Relaxed structures: HfZr

Films of HfZr with (11-20) faces were cut to different thicknesses. Each has the bulk's composition, and bare surfaces. The in-plane lattice was held at the bulk's, and all atoms relaxed.

HfZr (P-6m2), relaxed in AM05 (SIESTA):
{"group": "P-6m2", "cell": {"a": 3.175, "c": 5.068}, "sites": [["Hf", "1d", "1/3", "2/3", 0.5], ["Zr", "1a", 0, 0, 0]]}

The (11-20) surface of HfZr (P-6m2), 4.8 Å film, relaxed in PBEsol (VASP):
6
Lattice="5.0537 0 0 0 5.4942 0 0 0 16.1721" pbc="T T F"
Hf 2.527 0.766 6.635
Zr 0 2.945 6.578
Hf 2.527 3.597 8.086
Zr 0 5.462 8.086
Hf 2.527 0.766 9.537
Zr 0 2.945 9.594

The (11-20) surface of HfZr (P-6m2), 4.8 Å film, relaxed in AM05 (SIESTA):
6
Lattice="5.0685 0 0 0 5.4987 0 0 0 16.1721" pbc="T T F"
Hf 2.534 0.745 6.638
Zr 0 2.963 6.577
Hf 2.534 3.584 8.086
Zr 0 5.495 8.086
Hf 2.534 0.745 9.534
Zr 0 2.963 9.595

The (11-20) surface of HfZr (P-6m2), 6.3 Å film, relaxed in PBEsol (VASP):
8
Lattice="5.0537 0 0 0 5.4942 0 0 0 17.7581" pbc="T T F"
Zr 0 2.871 6.649
Hf 2.527 0.796 6.651
Hf 2.527 3.669 8.14
Zr 0 5.484 8.087
Hf 2.527 0.922 9.619
Zr 0 2.737 9.671
Zr 0 0.124 11.109
Hf 2.527 3.543 11.107

The (11-20) surface of HfZr (P-6m2), 6.3 Å film, relaxed in AM05 (SIESTA):
8
Lattice="5.0685 0 0 0 5.4987 0 0 0 17.7581" pbc="T T F"
Hf 2.534 0.783 6.648
Zr 0 2.877 6.648
Zr 0 0 8.08
Hf 2.534 3.671 8.143
Hf 2.534 0.922 9.616
Zr 0 2.75 9.678
Zr 0 0.128 11.11
Hf 2.534 3.532 11.11

The (11-20) surface of HfZr (P-6m2), 7.9 Å film, relaxed in PBEsol (VASP):
10
Lattice="5.0537 0 0 0 5.4942 0 0 0 19.3442" pbc="T T F"
Zr 0 2.876 6.63
Hf 2.527 0.804 6.661
Hf 2.527 3.688 8.128
Zr 0 5.455 8.107
Hf 2.527 0.898 9.672
Zr 0 2.757 9.672
Hf 2.527 3.688 11.216
Zr 0 5.455 11.237
Hf 2.527 0.804 12.684
Zr 0 2.876 12.714

The (11-20) surface of HfZr (P-6m2), 7.9 Å film, relaxed in AM05 (SIESTA):
10
Lattice="5.0685 0 0 0 5.4987 0 0 0 19.3442" pbc="T T F"
Zr 0 2.884 6.624
Hf 2.534 0.794 6.658
Hf 2.534 3.686 8.128
Zr 0 5.469 8.105
Hf 2.534 0.896 9.672
Zr 0 2.765 9.672
Hf 2.534 3.686 11.217
Zr 0 5.469 11.239
Hf 2.534 0.794 12.687
Zr 0 2.884 12.721

The (11-20) surface of HfZr (P-6m2), 9.5 Å film, relaxed in PBEsol (VASP):
12
Lattice="5.0537 0 0 0 5.4942 0 0 0 20.9302" pbc="T T F"
Zr 0 2.885 6.617
Hf 2.527 0.801 6.651
Hf 2.527 3.682 8.128
Zr 0 5.46 8.094
Hf 2.527 0.889 9.672
Zr 0 2.766 9.676
Zr 0 0.018 11.255
Hf 2.527 3.636 11.258
Hf 2.527 0.935 12.802
Zr 0 2.713 12.837
Zr 0 0.138 14.314
Hf 2.527 3.548 14.279

The (11-20) surface of HfZr (P-6m2), 9.5 Å film, relaxed in AM05 (SIESTA):
12
Lattice="5.0685 0 0 0 5.4987 0 0 0 20.9302" pbc="T T F"
Zr 0 2.888 6.615
Hf 2.534 0.794 6.65
Hf 2.534 3.683 8.128
Zr 0 5.472 8.091
Hf 2.534 0.891 9.672
Zr 0 2.769 9.675
Zr 0 0.02 11.255
Hf 2.534 3.64 11.258
Hf 2.534 0.933 12.803
Zr 0 2.723 12.839
Zr 0 0.138 14.316
Hf 2.534 3.543 14.28
